Relaxed structures: Rh2AsSb

The amount of Bi in Rh2AsSb was varied, by putting it in place of one As atom in cells of 32 and 16 atoms. In each cell the atoms and the lattice relaxed.

Rh2AsSb (P21/c), relaxed in rVV10 (VASP):
{"group": "P2_1/c", "cell": {"a": 7.645, "b": 6.458, "c": 5.912, "beta": 90.24}, "sites": [["As", "4e", 0.1192, 0.0857, 0.3008], ["Rh", "4e", 0.1134, 0.6879, 0.5097], ["Rh", "4e", 0.3563, 0.2029, 0.0069], ["Sb", "4e", 0.3742, 0.5949, 0.2022]]}

Rh2AsSb (P21/c), relaxed in HSE12s (our DFT code):
{"group": "P2_1/c", "cell": {"a": 7.405, "b": 6.195, "c": 5.801, "beta": 90.06}, "sites": [["As", "4e", 0.1209, 0.083, 0.3036], ["Rh", "4e", 0.1123, 0.6912, 0.508], ["Rh", "4e", 0.3573, 0.2005, 0.0062], ["Sb", "4e", 0.3742, 0.5951, 0.199]]}

Rh2AsSb (P21/c), relaxed in HSE06 (our DFT code):
{"group": "P2_1/c", "cell": {"a": 7.432, "b": 6.215, "c": 5.806, "beta": 90.09}, "sites": [["As", "4e", 0.1207, 0.0832, 0.3039], ["Rh", "4e", 0.1123, 0.6903, 0.5071], ["Rh", "4e", 0.3572, 0.1997, 0.0064], ["Sb", "4e", 0.3742, 0.5956, 0.1987]]}

Rh2AsSb (P21/c), relaxed in rev-vdW-DF2 (CP2K):
{"group": "P2_1/c", "cell": {"a": 7.58, "b": 6.423, "c": 5.876, "beta": 90.37}, "sites": [["As", "4e", 0.1188, 0.0811, 0.3022], ["Rh", "4e", 0.1092, 0.6904, 0.504], ["Rh", "4e", 0.35, 0.2038, 0.0085], ["Sb", "4e", 0.3749, 0.5959, 0.2032]]}

Bi substituting for As in Rh2AsSb (P21/c), 12.5% Bi, relaxed in r2SCAN (our DFT code):
32
Lattice="-0.0189 6.3588 5.8521 -0.0173 -6.3552 5.8482 7.5122 0.0008 5.8599" pbc="T T T"
Bi 0.898 0.512 1.8
Rh 0.845 -2.033 3.037
Sb 2.815 -0.598 4.161
As 0.883 2.659 4.649
As 0.897 -3.763 4.721
Rh 0.786 4.979 5.746
Rh 4.853 -1.293 5.83
Rh 0.832 -1.224 5.92
Rh 2.636 1.307 5.917
Sb 2.82 -2.578 7.034
Sb 2.765 3.781 7.039
As 0.884 0.531 7.602
Sb 4.684 0.614 7.601
Rh 4.768 4.501 8.746
Rh 0.83 -1.946 8.769
Rh 4.831 -1.877 8.754
Rh 2.625 1.879 8.798
Rh 6.542 2.092 8.765
Rh 2.795 -4.383 8.892
Sb 2.793 -0.601 9.94
As 6.591 -0.575 10.007
Sb 4.702 2.618 10.54
Sb 4.692 -3.739 10.563
Rh 6.58 -5.176 11.569
Rh 4.792 -1.271 11.673
Rh 6.673 1.203 11.656
Rh 2.763 1.323 11.668
As 6.559 -2.602 12.888
As 6.592 3.698 12.905
Sb 4.682 0.621 13.456
Rh 6.662 1.955 14.569
As 6.55 -0.548 15.751

Bi substituting for As in Rh2AsSb (P21/c), 12.5% Bi, relaxed in PBEsol (our DFT code):
32
Lattice="-0.0225 6.275 5.815 -0.0174 -6.2738 5.8137 7.4842 -0.0024 5.8214" pbc="T T T"
Bi 0.898 0.513 1.805
Rh 0.834 -2.015 3.001
Sb 2.809 -0.605 4.127
As 0.875 2.621 4.635
As 0.895 -3.71 4.714
Rh 0.774 4.947 5.687
Rh 4.855 -1.264 5.776
Rh 0.821 -1.209 5.859
Rh 2.61 1.274 5.89
Sb 2.814 -2.535 6.971
Sb 2.746 3.75 6.979
As 0.879 0.516 7.58
Sb 4.664 0.612 7.56
Rh 0.821 -1.936 8.692
Rh 4.822 -1.879 8.683
Rh 6.521 2.058 8.743
Rh 4.747 4.416 8.677
Rh 2.777 -4.304 8.848
Rh 2.621 1.874 8.753
Sb 2.784 -0.615 9.856
As 6.56 -0.559 9.921
Sb 4.668 -3.703 10.514
Sb 4.676 2.564 10.488
Rh 6.558 -5.108 11.525
Rh 4.773 -1.236 11.591
Rh 6.65 1.181 11.621
Rh 2.739 1.274 11.601
As 6.531 -2.59 12.781
As 6.574 3.638 12.801
Sb 4.654 0.621 13.388
Rh 6.632 1.926 14.512
As 6.525 -0.538 15.622

Bi substituting for As in Rh2AsSb (P21/c), 12.5% Bi, relaxed in HSE12s (our DFT code):
32
Lattice="-0.0178 6.2559 5.8689 -0.0099 -6.2505 5.8631 7.3973 -0.0021 5.8808" pbc="T T T"
Bi 0.884 0.5 1.811
Rh 0.831 -1.981 3.082
Sb 2.773 -0.58 4.173
As 0.895 -3.696 4.745
As 0.873 2.621 4.669
Rh 0.785 4.893 5.747
Rh 4.77 -1.269 5.856
Rh 2.604 1.277 5.933
Rh 0.82 -1.211 5.952
Sb 2.785 -2.55 7.048
Sb 2.716 3.725 7.051
As 0.879 0.518 7.643
Sb 4.616 0.598 7.631
Rh 0.821 -1.901 8.786
Rh 4.767 -1.86 8.788
Rh 2.605 1.865 8.814
Rh 6.437 2.061 8.775
Rh 4.677 4.417 8.785
Rh 2.761 -4.301 8.922
Sb 2.765 -0.594 9.944
As 6.49 -0.578 10.044
Sb 4.63 -3.678 10.611
Sb 4.633 2.571 10.583
Rh 6.512 -5.1 11.58
Rh 4.72 -1.241 11.722
Rh 6.577 1.185 11.667
Rh 2.707 1.279 11.687
As 6.453 -2.553 12.926
As 6.5 3.652 12.943
Sb 4.614 0.612 13.506
Rh 6.566 1.924 14.594
As 6.448 -0.552 15.784

Bi substituting for As in Rh2AsSb (P21/c), 12.5% Bi, relaxed in HSE06 (our DFT code):
32
Lattice="-0.0192 6.2673 5.8661 -0.0108 -6.2623 5.8606 7.4372 -0.0025 5.8768" pbc="T T T"
Bi 0.888 0.507 1.815
Rh 0.835 -1.993 3.071
Sb 2.785 -0.588 4.166
As 0.898 -3.705 4.746
As 0.877 2.624 4.671
Rh 0.793 4.92 5.742
Rh 4.792 -1.264 5.848
Rh 0.825 -1.21 5.944
Rh 2.618 1.273 5.932
Sb 2.799 -2.551 7.04
Sb 2.729 3.737 7.044
As 0.882 0.522 7.641
Sb 4.642 0.603 7.629
Rh 0.827 -1.915 8.78
Rh 4.794 -1.871 8.778
Rh 2.619 1.874 8.812
Rh 6.472 2.066 8.783
Rh 4.698 4.417 8.778
Rh 2.775 -4.302 8.918
Sb 2.78 -0.6 9.934
As 6.524 -0.577 10.033
Sb 4.654 -3.688 10.607
Sb 4.656 2.57 10.582
Rh 6.542 -5.112 11.582
Rh 4.742 -1.236 11.71
Rh 6.61 1.182 11.675
Rh 2.722 1.271 11.684
As 6.487 -2.561 12.916
As 6.536 3.657 12.926
Sb 4.635 0.615 13.503
Rh 6.599 1.929 14.595
As 6.482 -0.553 15.77

Bi substituting for As in Rh2AsSb (P21/c), 12.5% Bi, relaxed in rev-vdW-DF2 (CP2K):
32
Lattice="-0.0304 6.4702 5.9273 -0.0195 -6.4806 5.9386 7.5876 -0.0117 5.9342" pbc="T T T"
Bi 0.901 0.499 1.829
Rh 0.831 -2.088 3.103
Sb 2.858 -0.615 4.253
As 0.866 2.708 4.682
As 0.897 -3.839 4.809
Rh 0.72 5.055 5.784
Rh 5.006 -1.347 5.893
Rh 0.817 -1.259 5.998
Rh 2.579 1.346 6.005
Sb 2.864 -2.627 7.132
Sb 2.76 3.853 7.137
As 0.88 0.522 7.718
Sb 4.718 0.611 7.679
Rh 4.814 4.571 8.845
Rh 0.822 -1.995 8.87
Rh 4.902 -1.929 8.873
Rh 2.616 1.909 8.928
Rh 6.61 2.133 8.874
Rh 2.806 -4.461 9.029
Sb 2.81 -0.63 10.092
As 6.653 -0.606 10.149
Sb 4.728 -3.825 10.717
Sb 4.752 2.643 10.67
Rh 6.651 -5.292 11.724
Rh 4.861 -1.312 11.836
Rh 6.77 1.2 11.827
Rh 2.762 1.349 11.819
As 6.619 -2.67 13.062
As 6.669 3.733 13.106
Sb 4.714 0.622 13.633
Rh 6.739 1.963 14.788
As 6.61 -0.575 15.935

Bi substituting for As in Rh2AsSb (P21/c), 25% Bi, relaxed in r2SCAN (our DFT code):
16
Lattice="0.0114 -0.0009 -5.8834 -0.0027 -6.3948 -0.001 -7.5847 -0.0032 -0.0187" pbc="T T T"
Sb -4.743 -2.601 -4.705
As -0.935 -2.613 -4.669
Bi -6.673 -5.862 -4.104
Sb -2.817 -5.772 -4.125
Rh -0.966 -4.286 -2.993
Rh -2.742 -1.866 -2.976
Rh -4.749 -4.411 -2.859
Rh -6.697 -2.037 -2.902
As -0.935 -0.63 -1.752
Sb -4.737 -0.606 -1.738
As -6.67 -3.78 -1.188
Sb -2.804 -3.736 -1.16
Rh -0.912 -5.231 -0.172
Rh -6.773 -1.414 -0.071
Rh -4.756 -5.064 -0.017
Rh -2.722 -1.281 -0.027

Bi substituting for As in Rh2AsSb (P21/c), 25% Bi, relaxed in PBEsol (our DFT code):
16
Lattice="0.0126 -0.0002 -5.844 -0.0028 -6.309 -0.0003 -7.5658 -0.0034 -0.0171" pbc="T T T"
Rh -4.738 -5.019 -5.854
As -0.927 -2.598 -4.667
Sb -4.732 -2.549 -4.69
Bi -6.65 -5.773 -4.058
Sb -2.811 -5.685 -4.082
Rh -2.732 -1.863 -2.972
Rh -0.958 -4.234 -2.934
Rh -6.688 -2.022 -2.896
Rh -4.734 -4.332 -2.83
As -0.935 -0.608 -1.768
Sb -4.723 -0.618 -1.741
As -6.653 -3.737 -1.162
Sb -2.802 -3.695 -1.134
Rh -0.91 -5.155 -0.133
Rh -6.758 -1.368 -0.087
Rh -2.709 -1.244 -0.039

Bi substituting for As in Rh2AsSb (P21/c), 25% Bi, relaxed in rVV10 (VASP):
16
Lattice="0.0107 -0.0026 -5.9916 -0.0016 -6.5355 -0.0028 -7.746 -0.0019 -0.0203" pbc="T T T"
Sb -4.849 -2.66 -4.791
As -0.953 -2.652 -4.75
Bi -6.818 -5.98 -4.182
Sb -2.872 -5.899 -4.206
Rh -0.992 -4.368 -3.06
Rh -6.833 -2.09 -2.951
Rh -2.811 -1.908 -3.033
Rh -4.841 -4.505 -2.912
As -0.952 -0.663 -1.782
Sb -4.841 -0.617 -1.766
As -6.813 -3.875 -1.211
Sb -2.858 -3.818 -1.184
Rh -0.939 -5.362 -0.192
Rh -6.912 -1.433 -0.07
Rh -4.842 -5.18 -0.017
Rh -2.789 -1.306 -0.028

Bi substituting for As in Rh2AsSb (P21/c), 25% Bi, relaxed in HSE12s (our DFT code):
16
Lattice="0.0109 -0.0037 -5.8902 0.0028 -6.2879 -0.0041 -7.4855 0.0033 -0.0193" pbc="T T T"
Sb -4.678 -2.559 -4.715
As -0.923 -2.553 -4.674
Bi -6.585 -5.756 -4.101
Sb -2.783 -5.676 -4.128
Rh -0.961 -4.208 -3.016
Rh -2.708 -1.842 -2.973
Rh -4.679 -4.321 -2.864
Rh -6.612 -1.99 -2.898
Sb -4.67 -0.591 -1.756
As -0.923 -0.639 -1.755
As -6.572 -3.705 -1.181
Sb -2.763 -3.678 -1.15
Rh -0.873 -5.15 -0.2
Rh -6.671 -1.382 -0.071
Rh -4.708 -4.994 -0.026
Rh -2.689 -1.256 -0.02

Bi substituting for As in Rh2AsSb (P21/c), 25% Bi, relaxed in HSE06 (our DFT code):
16
Lattice="0.0111 -0.0035 -5.8894 0.0029 -6.3034 -0.0038 -7.5193 0.0034 -0.019" pbc="T T T"
Sb -4.701 -2.56 -4.72
As -0.925 -2.565 -4.681
Bi -6.613 -5.765 -4.096
Sb -2.792 -5.688 -4.125
Rh -0.962 -4.218 -3.005
Rh -2.721 -1.853 -2.975
Rh -4.697 -4.328 -2.864
Rh -6.642 -2.001 -2.9
Sb -4.691 -0.598 -1.759
As -0.928 -0.636 -1.76
As -6.604 -3.716 -1.179
Sb -2.776 -3.69 -1.147
Rh -0.882 -5.164 -0.186
Rh -6.699 -1.372 -0.072
Rh -4.728 -5.013 -0.025
Rh -2.703 -1.253 -0.024

Bi substituting for As in Rh2AsSb (P21/c), 25% Bi, relaxed in rev-vdW-DF2 (CP2K):
16
Lattice="0.0163 0.0075 -5.949 -0.0079 -6.5182 0.0081 -7.7009 -0.0095 -0.0129" pbc="T T T"
As -0.944 -2.656 -4.704
Sb -4.815 -2.637 -4.749
Sb -2.86 -5.871 -4.162
Bi -6.777 -5.982 -4.135
Rh -0.969 -4.352 -3.009
Rh -2.774 -1.897 -3.013
Rh -4.835 -4.481 -2.868
Rh -6.813 -2.091 -2.928
As -0.948 -0.655 -1.781
Sb -4.81 -0.624 -1.728
As -6.786 -3.867 -1.191
Sb -2.843 -3.808 -1.168
Rh -0.922 -5.34 -0.178
Rh -6.919 -1.466 -0.083
Rh -4.846 -5.138 -0.011
Rh -2.714 -1.311 -0.026
